Relaxed structures: La3Cu4Al4

In La3Cu4Al4, a fraction x of the Al atoms was replaced by In. Every composition used one cell of 11 atoms with 4 of these sites, and the atoms and the lattice relaxed.

La3Cu4In4 (I-43m), relaxed in PBEsol (VASP):
{"group": "I-43m", "cell": {"a": 7.889}, "sites": [["Cu", "8c", 0.1139, 0.1139, 0.8861], ["In", "8c", 0.2039, 0.2039, 0.2039], ["La", "6b", 0, 0, 0.5]]}
